LuIn6GaN8 (P3m1)

LuIn6GaN8 was built from ScIn6GaN8 (P3m1; itself made from InN by substitution) by replacing Sc by Lu.

How was it computed?
r2SCAN: meta-GGA DFT (our DFT code), gave the structure
HSE06: hybrid DFT (VASP), at the r2SCAN geometry

Computing times, on virtual CPUs of a shared AMD EPYC server
Method | k-points | One run
r2SCAN (our DFT code) | 9×9×1 | 62 s on 1 CPU
r2SCAN+SOC (our DFT code) | 9×9×1 | 94 s on 2 CPUs
MGGAC (VASP) | 9×9×1 | not given
HISS (our DFT code) | 5×5×1 | 58 s on 2 CPUs
HSE06 (VASP) | 5×5×1 | not given
One run is the wall time to compute the 16-atom cell from scratch, at fixed geometry with those k-points, plus any analysis of its bands, orbitals and charges, which differs between methods.

For the thermal conductivity, force constants were fitted to randomly displaced supercells, with k-meshes of their own, for the phonons' Boltzmann equation with three-phonon, four-phonon and isotope scattering. The crystal is perfect, ordered and at its 0 K volume, and conduction and scattering by electrons are left out. With r2SCAN or PBEsol, half of about 90 measured crystals came within a fifth and nine in ten within a factor of 2, not counting the softest and most anharmonic, for which no value is given. A random alloy can conduct several times less than an ordered one, and tens of times less if its masses differ widely. A learned potential lacks long-range dipole forces, and is typically 10 to 25% from DFT.

Where are the atoms?
data_LuIn6GaN8
_symmetry_space_group_name_H-M 'P3m1'
_symmetry_Int_Tables_number 156
_cell_length_a 3.519
_cell_length_b 3.519
_cell_length_c 22.676
_cell_angle_alpha 90
_cell_angle_beta 90
_cell_angle_gamma 120
loop_
_atom_site_label
_atom_site_fract_x
_atom_site_fract_y
_atom_site_fract_z
N1 0.3333 0.6667 0.2176
N2 0 0 0.0908
N3 0.3333 0.6667 0.4734
N4 0 0 0.3444
N5 0.3333 0.6667 0.7293
N6 0 0 0.6014
N7 0.3333 0.6667 0.9638
N8 0 0 0.8377
Lu1 0.3333 0.6667 0.376
Ga1 0 0 0.7525
In1 0.3333 0.6667 0.1221
In2 0 0 0.9952
In3 0 0 0.249
In4 0.3333 0.6667 0.6328
In5 0 0 0.5059
In6 0.3333 0.6667 0.8682

What does the calculation predict?
Property | Method and value
Band gap (eV) | r2SCAN gives 0.48, HSE06 gives 1.13
Formation energy (eV/atom) | r2SCAN gives −0.342
Volume per atom (Å³) | r2SCAN gives 15.20
Mean lattice thermal conductivity at 300 K (W/(m K)) | r2SCAN gives 41.2

In r2SCAN the gap is direct; the valence edge is mainly N p; the conduction edge is mainly In s and N s. The hybrid HISS in our DFT code disagrees on the band gap, giving 1.76 eV. Local-orbital PBEsol in the program CP2K disagrees on the band gap, giving 0.14 eV.

What is known of its stability?
At 0 K, r2SCAN finds no imaginary vibration at the zone centre.